Relaxed structures: NbV2C

In NbV2C, every Nb atom was replaced by Zr, Mo or W. Each began in the structure of NbV2C, and the atoms and the lattice relaxed within its symmetry.

NbV2C (Cmcm), relaxed in PBEsol (GPAW):
{"group": "Cmcm", "cell": {"a": 3.072, "b": 8.792, "c": 6.893}, "sites": [["C", "4c", 0, 0.2411, 0.25], ["Nb", "4c", 0, 0.0444, 0.75], ["V", "8f", 0, 0.3446, 0.5569]]}

NbV2C (Cmcm), relaxed in rev-vdW-DF2 (VASP):
{"group": "Cmcm", "cell": {"a": 3.089, "b": 8.876, "c": 6.922}, "sites": [["C", "4c", 0, 0.2403, 0.25], ["Nb", "4c", 0, 0.0436, 0.75], ["V", "8f", 0, 0.3438, 0.5567]]}

ZrV2C (Cmcm), relaxed in PBEsol (GPAW):
{"group": "Cmcm", "cell": {"a": 3.148, "b": 9.149, "c": 6.964}, "sites": [["C", "4c", 0, 0.2384, 0.25], ["V", "8f", 0, 0.339, 0.56], ["Zr", "4c", 0, 0.0444, 0.75]]}

ZrV2C (Cmcm), relaxed in rev-vdW-DF2 (VASP):
{"group": "Cmcm", "cell": {"a": 3.161, "b": 9.205, "c": 7.002}, "sites": [["C", "4c", 0, 0.2384, 0.25], ["V", "8f", 0, 0.3383, 0.5598], ["Zr", "4c", 0, 0.0435, 0.75]]}

MoV2C (Cmcm), relaxed in PBEsol (GPAW):
{"group": "Cmcm", "cell": {"a": 3.013, "b": 8.66, "c": 6.796}, "sites": [["C", "4c", 0, 0.2422, 0.25], ["Mo", "4c", 0, 0.0501, 0.75], ["V", "8f", 0, 0.348, 0.5569]]}

MoV2C (Cmcm), relaxed in rev-vdW-DF2 (VASP):
{"group": "Cmcm", "cell": {"a": 3.028, "b": 8.697, "c": 6.822}, "sites": [["C", "4c", 0, 0.2414, 0.25], ["Mo", "4c", 0, 0.0488, 0.75], ["V", "8f", 0, 0.3476, 0.5567]]}

WV2C (Cmcm), relaxed in PBEsol (GPAW):
{"group": "Cmcm", "cell": {"a": 3.003, "b": 8.63, "c": 6.879}, "sites": [["C", "4c", 0, 0.2427, 0.25], ["V", "8f", 0, 0.3477, 0.557], ["W", "4c", 0, 0.0517, 0.75]]}

WV2C (Cmcm), relaxed in rev-vdW-DF2 (VASP):
{"group": "Cmcm", "cell": {"a": 3.016, "b": 8.652, "c": 6.905}, "sites": [["C", "4c", 0, 0.2412, 0.25], ["V", "8f", 0, 0.3475, 0.5566], ["W", "4c", 0, 0.0504, 0.75]]}

WV2C (Cmcm), held on the lattice of NbV2C, relaxed in r2SCAN (VASP):
{"group": "Cmcm", "cell": {"a": 3.09, "b": 8.874, "c": 6.925}, "sites": [["C", "4c", 0, 0.2411, 0.25], ["V", "8f", 0, 0.3462, 0.5569], ["W", "4c", 0, 0.0482, 0.75]]}

WV2C (Cmcm), held on the lattice of NbV2C, relaxed in PBEsol (GPAW):
{"group": "Cmcm", "cell": {"a": 3.072, "b": 8.792, "c": 6.893}, "sites": [["C", "4c", 0, 0.2451, 0.25], ["V", "8f", 0, 0.3468, 0.5576], ["W", "4c", 0, 0.052, 0.75]]}

WV2C (Cmcm), held on the lattice of NbV2C, relaxed in rev-vdW-DF2 (VASP):
{"group": "Cmcm", "cell": {"a": 3.089, "b": 8.876, "c": 6.922}, "sites": [["C", "4c", 0, 0.2442, 0.25], ["V", "8f", 0, 0.3464, 0.5573], ["W", "4c", 0, 0.0506, 0.75]]}
